Relaxed structures: KNbO3

Hydrostatic pressure was applied to KNbO3. The atoms and the lattice relaxed at each pressure.

KNbO3 (Amm2), relaxed in HSE06 (VASP):
{"group": "Amm2", "cell": {"a": 3.946, "b": 5.714, "c": 5.746}, "sites": [["K", "2a", 0, 0, 0.0058], ["Nb", "2b", 0.5, 0, 0.5216], ["O", "2a", 0, 0, 0.4821], ["O", "4e", 0.5, 0.2444, 0.7337]]}

KNbO3 (Amm2), relaxed in AM05 (VASP):
{"group": "Amm2", "cell": {"a": 3.96, "b": 5.705, "c": 5.727}, "sites": [["K", "2a", 0, 0, 0.0048], ["Nb", "2b", 0.5, 0, 0.5188], ["O", "2a", 0, 0, 0.483], ["O", "4e", 0.5, 0.2465, 0.7352]]}

KNbO3 (Amm2), relaxed in vdW-DF2 (SIESTA):
{"group": "Amm2", "cell": {"a": 4.049, "b": 5.86, "c": 5.895}, "sites": [["K", "2a", 0, 0, 0.0072], ["Nb", "2b", 0.5, 0, 0.5213], ["O", "2a", 0, 0, 0.4812], ["O", "4e", 0.5, 0.2458, 0.7336]]}

KNbO3 (Amm2), at 2.5 GPa, relaxed in HSE06 (VASP):
{"group": "Amm2", "cell": {"a": 3.938, "b": 5.664, "c": 5.689}, "sites": [["K", "2a", 0, 0, 0.0041], ["Nb", "2b", 0.5, 0, 0.5189], ["O", "2a", 0, 0, 0.4834], ["O", "4e", 0.5, 0.2464, 0.7353]]}

KNbO3 (Amm2), at 2.5 GPa, relaxed in PBEsol (Quantum ESPRESSO):
{"group": "Amm2", "cell": {"a": 3.951, "b": 5.641, "c": 5.653}, "sites": [["K", "2a", 0, 0, 0.0025], ["Nb", "2b", 0.5, 0, 0.5138], ["O", "2a", 0, 0, 0.4852], ["O", "4e", 0.5, 0.2494, 0.7378]]}

KNbO3 (Amm2), at 2.5 GPa, relaxed in r2SCAN (VASP):
{"group": "Amm2", "cell": {"a": 3.957, "b": 5.671, "c": 5.69}, "sites": [["K", "2a", 0, 0, 0.0032], ["Nb", "2b", 0.5, 0, 0.5167], ["O", "2a", 0, 0, 0.4842], ["O", "4e", 0.5, 0.248, 0.7364]]}

KNbO3 (Amm2), at 2.5 GPa, relaxed in AM05 (VASP):
{"group": "Amm2", "cell": {"a": 3.95, "b": 5.659, "c": 5.675}, "sites": [["K", "2a", 0, 0, 0.0032], ["Nb", "2b", 0.5, 0, 0.516], ["O", "2a", 0, 0, 0.4844], ["O", "4e", 0.5, 0.2483, 0.7367]]}

KNbO3 (Amm2), at 2.5 GPa, relaxed in vdW-DF2 (SIESTA):
{"group": "Amm2", "cell": {"a": 4.04, "b": 5.801, "c": 5.826}, "sites": [["K", "2a", 0, 0, 0.0048], ["Nb", "2b", 0.5, 0, 0.5178], ["O", "2a", 0, 0, 0.4834], ["O", "4e", 0.5, 0.2477, 0.7355]]}

KNbO3 (Amm2), at 5 GPa, relaxed in HSE06 (VASP):
{"group": "Amm2", "cell": {"a": 3.929, "b": 5.625, "c": 5.643}, "sites": [["K", "2a", 0, 0, 0.0026], ["Nb", "2b", 0.5, 0, 0.5162], ["O", "2a", 0, 0, 0.4848], ["O", "4e", 0.5, 0.2479, 0.7367]]}

KNbO3 (Amm2), at 5 GPa, relaxed in PBEsol (Quantum ESPRESSO):
{"group": "Amm2", "cell": {"a": 3.939, "b": 5.609, "c": 5.618}, "sites": [["K", "2a", 0, 0, 0.0014], ["Nb", "2b", 0.5, 0, 0.5116], ["O", "2a", 0, 0, 0.4862], ["O", "4e", 0.5, 0.2497, 0.2389]]}

KNbO3 (Amm2), at 5 GPa, relaxed in r2SCAN (VASP):
{"group": "Amm2", "cell": {"a": 3.947, "b": 5.636, "c": 5.65}, "sites": [["K", "2a", 0, 0, 0.0021], ["Nb", "2b", 0.5, 0, 0.5145], ["O", "2a", 0, 0, 0.4852], ["O", "4e", 0.5, 0.2491, 0.7376]]}

KNbO3 (Amm2), at 5 GPa, relaxed in AM05 (VASP):
{"group": "Amm2", "cell": {"a": 3.938, "b": 5.623, "c": 5.634}, "sites": [["K", "2a", 0, 0, 0.002], ["Nb", "2b", 0.5, 0, 0.5137], ["O", "2a", 0, 0, 0.4854], ["O", "4e", 0.5, 0.2495, 0.738]]}

KNbO3 (Amm2), at 5 GPa, relaxed in vdW-DF2 (SIESTA):
{"group": "Amm2", "cell": {"a": 4.028, "b": 5.758, "c": 5.775}, "sites": [["K", "2a", 0, 0, 0.0034], ["Nb", "2b", 0.5, 0, 0.5152], ["O", "2a", 0, 0, 0.4847], ["O", "4e", 0.5, 0.2489, 0.7369]]}

KNbO3 (Amm2), at 7.5 GPa, relaxed in HSE06 (VASP):
{"group": "Amm2", "cell": {"a": 3.92, "b": 5.592, "c": 5.605}, "sites": [["K", "2a", 0, 0, 0.0014], ["Nb", "2b", 0.5, 0, 0.5137], ["O", "2a", 0, 0, 0.486], ["O", "4e", 0.5, 0.249, 0.7379]]}

KNbO3 (Amm2), at 7.5 GPa, relaxed in PBEsol (Quantum ESPRESSO):
{"group": "Amm2", "cell": {"a": 3.927, "b": 5.582, "c": 5.589}, "sites": [["K", "2a", 0, 0, 0.0006], ["Nb", "2b", 0.5, 0, 0.5099], ["O", "2a", 0, 0, 0.4869], ["O", "4e", 0.5, 0.2491, 0.2398]]}

KNbO3 (Amm2), at 7.5 GPa, relaxed in r2SCAN (VASP):
{"group": "Amm2", "cell": {"a": 3.936, "b": 5.606, "c": 5.616}, "sites": [["K", "2a", 0, 0, 0.001], ["Nb", "2b", 0.5, 0, 0.5123], ["O", "2a", 0, 0, 0.4862], ["O", "4e", 0.5, 0.25, 0.7387]]}

KNbO3 (Amm2), at 7.5 GPa, relaxed in AM05 (VASP):
{"group": "Amm2", "cell": {"a": 3.927, "b": 5.592, "c": 5.601}, "sites": [["K", "2a", 0, 0, 0.0011], ["Nb", "2b", 0.5, 0, 0.5118], ["O", "2a", 0, 0, 0.4862], ["O", "4e", 0.5, 0.2497, 0.239]]}

KNbO3 (Amm2), at 7.5 GPa, relaxed in vdW-DF2 (SIESTA):
{"group": "Amm2", "cell": {"a": 4.014, "b": 5.72, "c": 5.732}, "sites": [["K", "2a", 0, 0, 0.0021], ["Nb", "2b", 0.5, 0, 0.5127], ["O", "2a", 0, 0, 0.4859], ["O", "4e", 0.5, 0.2499, 0.7382]]}

KNbO3 (Amm2), at 10 GPa, relaxed in HSE06 (VASP):
{"group": "Amm2", "cell": {"a": 3.91, "b": 5.564, "c": 5.573}, "sites": [["K", "2a", 0, 0, 0.0003], ["Nb", "2b", 0.5, 0, 0.5112], ["O", "2a", 0, 0, 0.4873], ["O", "4e", 0.5, 0.2497, 0.7391]]}

KNbO3 (Amm2), at 10 GPa, relaxed in PBEsol (Quantum ESPRESSO):
{"group": "Amm2", "cell": {"a": 3.914, "b": 5.558, "c": 5.562}, "sites": [["K", "2a", 0, 0, 0.9999], ["Nb", "2b", 0.5, 0, 0.5085], ["O", "2a", 0, 0, 0.4876], ["O", "4e", 0.5, 0.2486, 0.2405]]}

KNbO3 (Amm2), at 10 GPa, relaxed in r2SCAN (VASP):
{"group": "Amm2", "cell": {"a": 3.924, "b": 5.58, "c": 5.588}, "sites": [["K", "2a", 0, 0, 0.0003], ["Nb", "2b", 0.5, 0, 0.5106], ["O", "2a", 0, 0, 0.487], ["O", "4e", 0.5, 0.2494, 0.2396]]}

KNbO3 (Amm2), at 10 GPa, relaxed in AM05 (VASP):
{"group": "Amm2", "cell": {"a": 3.915, "b": 5.566, "c": 5.572}, "sites": [["K", "2a", 0, 0, 0.0003], ["Nb", "2b", 0.5, 0, 0.5102], ["O", "2a", 0, 0, 0.4869], ["O", "4e", 0.5, 0.249, 0.2398]]}

KNbO3 (Amm2), at 10 GPa, relaxed in vdW-DF2 (SIESTA):
{"group": "Amm2", "cell": {"a": 4.0, "b": 5.691, "c": 5.7}, "sites": [["K", "2a", 0, 0, 0.001], ["Nb", "2b", 0.5, 0, 0.5111], ["O", "2a", 0, 0, 0.4866], ["O", "4e", 0.5, 0.2495, 0.2391]]}
